Relaxed structures: BaCaCd2O4

In BaCaCd2O4, every Cd atom was replaced by Mg or Hg. Each began in the structure of BaCaCd2O4, and the atoms and the lattice relaxed within its symmetry.

BaCaMg2O4 (P4/mmm), held on the lattice of BaCaCd2O4, relaxed in PBE (VASP):
{"group": "P4/mmm", "cell": {"a": 4.391, "c": 6.937}, "sites": [["Ba", "1c", 0.5, 0.5, 0], ["Ca", "1d", 0.5, 0.5, 0.5], ["Mg", "2g", 0, 0, 0.2721], ["O", "4i", 0, 0.5, 0.2703]]}
